Relaxed structures: Sn4GeSeTe4

Films of Sn4GeSeTe4 with (11-20) faces were cut to different thicknesses. Each has the bulk's composition, and bare surfaces. The in-plane lattice was held at the bulk's, and all atoms relaxed.

Sn4GeSeTe4 (R3m), relaxed in PBE (Quantum ESPRESSO):
{"group": "R3m", "cell": {"a": 4.406, "c": 55.504}, "sites": [["Ge", "3a", 0, 0, 0.0007], ["Se", "3a", 0, 0, 0.6999], ["Sn", "3a", 0, 0, 0.1985], ["Sn", "3a", 0, 0, 0.3921], ["Sn", "3a", 0, 0, 0.6017], ["Sn", "3a", 0, 0, 0.7953], ["Te", "3a", 0, 0, 0.0982], ["Te", "3a", 0, 0, 0.3079], ["Te", "3a", 0, 0, 0.5013], ["Te", "3a", 0, 0, 0.9044]]}

The (11-20) surface of Sn4GeSeTe4 (R3m), 4.4 Å film, relaxed in PBE (Quantum ESPRESSO):
20
Lattice="18.6775 -0.0002 0 -1.0394 7.5607 0 0 0 15.2059" pbc="T T F"
Te 12.811 2.967 6.471
Te 16.286 6.006 6.542
Te 8.315 7.5 6.487
Te 4.857 4.48 6.564
Sn 2.504 6.895 6.672
Sn 14.947 0.791 6.793
Se 1.59 1.429 6.808
Sn 7.025 2.309 6.761
Ge -0.471 3.889 6.824
Sn 10.469 5.318 6.806
Ge 0.048 0.108 8.382
Sn 10.989 1.537 8.4
Sn 14.428 4.571 8.413
Se 1.07 5.209 8.398
Sn 6.505 6.09 8.445
Sn 3.024 3.115 8.533
Te 5.376 0.7 8.642
Te 16.806 2.225 8.664
Te 8.835 3.719 8.719
Te 12.291 6.747 8.735

The (11-20) surface of Sn4GeSeTe4 (R3m), 6.6 Å film, relaxed in PBE (Quantum ESPRESSO):
30
Lattice="18.6775 -0.0002 0 -1.0394 7.5607 0 0 0 17.4118" pbc="T T F"
Te 12.945 2.912 6.521
Te 4.991 4.475 6.514
Te 8.455 7.477 6.529
Sn 6.816 2.381 6.57
Sn 10.263 5.365 6.613
Te 16.368 5.918 6.582
Sn 2.316 7.008 6.606
Sn 14.815 0.86 6.67
Se 1.638 1.356 6.787
Ge -0.518 4.108 6.889
Ge 0.201 0.048 8.706
Te 5.356 0.669 8.706
Sn 11.115 1.447 8.706
Te 16.761 2.214 8.706
Sn 3.189 3.007 8.706
Te 8.748 3.622 8.706
Sn 14.524 4.457 8.706
Se 1.127 5.365 8.706
Sn 6.635 5.998 8.706
Te 12.199 6.64 8.706
Ge -0.518 4.108 10.522
Se 1.638 1.356 10.625
Sn 14.815 0.86 10.742
Sn 6.816 2.381 10.841
Sn 10.263 5.365 10.799
Te 16.368 5.918 10.83
Sn 2.316 7.008 10.806
Te 12.945 2.912 10.891
Te 4.991 4.475 10.898
Te 8.455 7.477 10.883

The (11-20) surface of Sn4GeSeTe4 (R3m), 8.8 Å film, relaxed in PBE (Quantum ESPRESSO):
40
Lattice="18.6775 -0.0002 0 -1.0394 7.5607 0 0 0 19.6177" pbc="T T F"
Te 8.346 7.492 6.345
Te 12.834 2.967 6.35
Te 4.861 4.449 6.401
Te 16.348 6.022 6.499
Sn 14.906 0.837 6.671
Se 1.581 1.388 6.722
Sn 6.985 2.347 6.672
Sn 10.422 5.353 6.687
Sn 2.413 6.883 6.718
Ge -0.466 3.968 6.899
Sn 11.008 1.518 8.312
Sn 6.528 6.045 8.329
Ge 0.066 0.093 8.38
Sn 3.075 3.069 8.443
Sn 14.442 4.558 8.355
Te 5.409 0.707 8.622
Te 16.756 2.207 8.633
Se 1.079 5.232 8.574
Te 12.275 6.749 8.647
Te 8.835 3.722 8.655
Se 1.599 1.452 11.044
Te 12.795 2.969 10.971
Te 4.889 4.488 10.996
Te 16.236 5.987 10.985
Te 8.316 7.503 10.962
Ge -0.453 3.873 11.238
Sn 2.555 6.85 11.175
Sn 14.962 0.777 11.263
Sn 7.048 2.264 11.288
Sn 10.488 5.299 11.305
Ge 0.054 0.188 12.719
Sn 10.942 1.572 12.931
Sn 2.933 3.103 12.9
Sn 14.386 4.617 12.947
Se 1.061 5.168 12.896
Sn 6.465 6.128 12.946
Te 16.868 2.241 13.119
Te 5.381 0.668 13.216
Te 8.866 3.711 13.273
Te 12.314 6.747 13.267
